Relaxed structures from a DFT study of Zr on Ga's site in Ga2O3 (C2/m)

They can include metastable forms and reference structures, such as a clean host or a free molecule. Learned potentials proposed many of the starting structures, and made any amorphous part.

A periodic cell (Ga31O48Zr, net moment 1 μB), relaxed in DD-RSH-CAM:
80
Lattice="7.5168 1.5199 -5.6385 -6.1282 7.5993 -0.0024 4.7396 7.5993 5.6432" pbc="T T T"
O 3.44 6.082 -5.281
Ga 5.305 3.009 -4.617
Ga 5.327 5.988 -4.619
O 7.21 3.039 -4.292
O 1.077 7.571 -4.288
Ga 8.215 4.541 -3.988
Ga 2.083 6.066 -3.996
Ga 2.002 9.104 -3.984
O 4.998 1.497 -3.458
O 4.999 4.517 -3.446
O 4.995 7.496 -3.385
O 2.512 3.048 -2.217
O 2.506 6.08 -2.213
O 8.656 7.578 -2.19
O 2.52 9.105 -2.225
O 2.516 12.138 -2.212
Ga 5.443 4.534 -1.672
Ga -0.683 6.06 -1.697
Ga -0.689 9.114 -1.695
Ga 5.451 7.556 -1.586
Ga 5.448 10.664 -1.589
O 0.286 4.55 -1.374
O 6.429 6.045 -1.354
O 0.271 7.589 -1.363
O 6.409 9.111 -1.436
O 0.293 10.619 -1.38
O 6.423 12.176 -1.354
Ga 2.164 1.546 -1.078
Ga 2.198 4.565 -1.062
Ga 2.194 7.593 -1.058
Ga 2.201 10.627 -1.056
Ga 8.334 6.052 -1.04
Ga 8.332 9.106 -1.045
O 4.095 4.558 -0.378
O -2.044 6.039 -0.401
O 4.087 7.59 -0.354
O -2.046 9.145 -0.4
O 10.213 9.112 -0.371
O 4.088 10.631 -0.357
O 4.08 13.664 -0.376
O 2.063 6.062 0.348
O 2.063 9.119 0.341
O 2.051 3.027 0.359
O -4.155 7.593 0.355
O 8.164 7.594 0.358
O 8.163 10.626 0.352
O 2.046 12.145 0.356
Ga 3.944 6.098 1.039
Ga 3.941 9.119 1.043
Ga -2.188 10.717 1.015
Ga 3.924 12.149 1.041
Ga 3.916 15.176 1.02
Zr -2.189 7.59 1.107
O 5.851 9.114 1.342
O -0.279 4.551 1.362
O 5.848 6.085 1.367
O -0.176 7.59 1.386
O -0.28 10.629 1.355
O 5.835 12.151 1.36
Ga 0.697 12.16 1.64
Ga 0.775 6.028 1.672
Ga 6.836 7.6 1.667
Ga 0.775 9.153 1.666
Ga 6.824 10.638 1.651
O 3.614 4.587 2.194
O 3.6 7.607 2.196
O -2.521 9.207 2.25
O 3.603 10.63 2.196
O 3.592 13.665 2.186
O 1.137 9.117 3.444
O 1.121 12.144 3.421
O 1.121 15.199 3.452
Ga 4.035 7.6 3.972
Ga 4.038 10.638 3.969
Ga -2.093 12.163 3.973
O 5.013 9.121 4.259
O -1.115 13.678 4.262
Ga 0.81 10.634 4.588
Ga 0.778 13.646 4.555
O 2.692 10.63 5.266
